Relaxed structures: Cs2AgPbCl6

One point defect at a time was put into Cs2AgPbCl6: Cs vacancy; Pb vacancy. The perfect cell has 40 atoms. Its lattice was held, and the atoms relaxed.

Cs2AgPbCl6 (I4/mmm), relaxed in r2SCAN:
{"group": "I4/mmm", "cell": {"a": 7.583, "c": 10.725}, "sites": [["Ag", "2a", 0, 0, 0], ["Cl", "4e", 0, 0, 0.2448], ["Cl", "8h", 0.2447, 0.2447, 0], ["Cs", "4d", 0, 0.5, 0.25], ["Pb", "2b", 0, 0, 0.5]]}

Cs2AgPbCl6 (started in I4/mmm), relaxed in PBEsol:
{"group": "I4/m", "cell": {"a": 7.495, "c": 10.599}, "sites": [["Ag", "2a", 0, 0, 0], ["Cl", "4e", 0, 0, 0.2435], ["Cl", "8h", 0.2431, 0.7564, 0], ["Cs", "4d", 0, 0.5, 0.25], ["Pb", "2b", 0, 0, 0.5]]}

A neutral Cs vacancy in Cs2AgPbCl6 (I4/mmm), 40-atom cell, relaxed in r2SCAN:
{"group": "I-42m", "cell": {"a": 10.725, "c": 21.45}, "sites": [["Ag", "8i", 0.2495, 0.2495, 0.6252], ["Cl", "8i", 0.2437, 0.2437, 0.5027], ["Cl", "8i", 0.2494, 0.2494, 0.7484], ["Cl", "16j", 0.0025, 0.2489, 0.6258], ["Cl", "16j", 0.0049, 0.2562, 0.1275], ["Cs", "2b", 0, 0, 0.5], ["Cs", "4c", 0, 0.5, 0], ["Cs", "4d", 0, 0.5, 0.25], ["Cs", "4e", 0, 0, 0.2479], ["Pb", "8i", 0.2468, 0.2468, 0.8768]]}

A neutral Cs vacancy in Cs2AgPbCl6 (I4/mmm), 40-atom cell, relaxed in PBEsol:
{"group": "I-4", "cell": {"a": 10.599, "c": 21.199}, "sites": [["Ag", "8g", 0.249, 0.749, 0.3754], ["Cl", "8g", 0.004, 0.7487, 0.3759], ["Cl", "8g", 0.004, 0.2511, 0.1241], ["Cl", "8g", 0.007, 0.2431, 0.6221], ["Cl", "8g", 0.007, 0.7568, 0.8779], ["Cl", "8g", 0.2429, 0.2571, 0.2462], ["Cl", "8g", 0.2491, 0.7491, 0.4977], ["Cs", "2a", 0, 0, 0], ["Cs", "2b", 0, 0, 0.5], ["Cs", "2c", 0, 0.5, 0.25], ["Cs", "4e", 0, 0, 0.25], ["Cs", "4f", 0, 0.5, 0.5021], ["Pb", "8g", 0.2465, 0.2535, 0.8731]]}

A neutral Pb vacancy in Cs2AgPbCl6 (I4/mmm), 40-atom cell, relaxed in r2SCAN:
{"group": "I4/m", "cell": {"a": 10.725, "c": 21.45}, "sites": [["Ag", "4c", 0, 0.5, 0], ["Ag", "4e", 0, 0, 0.2471], ["Cl", "4e", 0, 0, 0.1295], ["Cl", "4e", 0, 0, 0.3614], ["Cl", "8g", 0, 0.5, 0.1277], ["Cl", "8h", 0, 0.2503, 0], ["Cl", "8h", 0, 0.7236, 0.5], ["Cl", "16i", 0.0001, 0.7464, 0.2476], ["Cs", "16i", 0.2368, 0.2369, 0.3803], ["Pb", "2a", 0, 0, 0], ["Pb", "4d", 0, 0.5, 0.25]]}

A neutral Pb vacancy in Cs2AgPbCl6 (I4/mmm), 40-atom cell, relaxed in PBEsol:
{"group": "I4/m", "cell": {"a": 10.599, "c": 21.199}, "sites": [["Ag", "4c", 0, 0.5, 0], ["Ag", "4e", 0, 0, 0.2475], ["Cl", "4e", 0, 0, 0.1302], ["Cl", "4e", 0, 0, 0.3619], ["Cl", "8g", 0, 0.5, 0.1259], ["Cl", "8h", 0, 0.2763, 0.5], ["Cl", "8h", 0, 0.2517, 0], ["Cl", "16i", 0.0002, 0.75, 0.2478], ["Cs", "16i", 0.2366, 0.2366, 0.38], ["Pb", "2a", 0, 0, 0], ["Pb", "4d", 0, 0.5, 0.25]]}
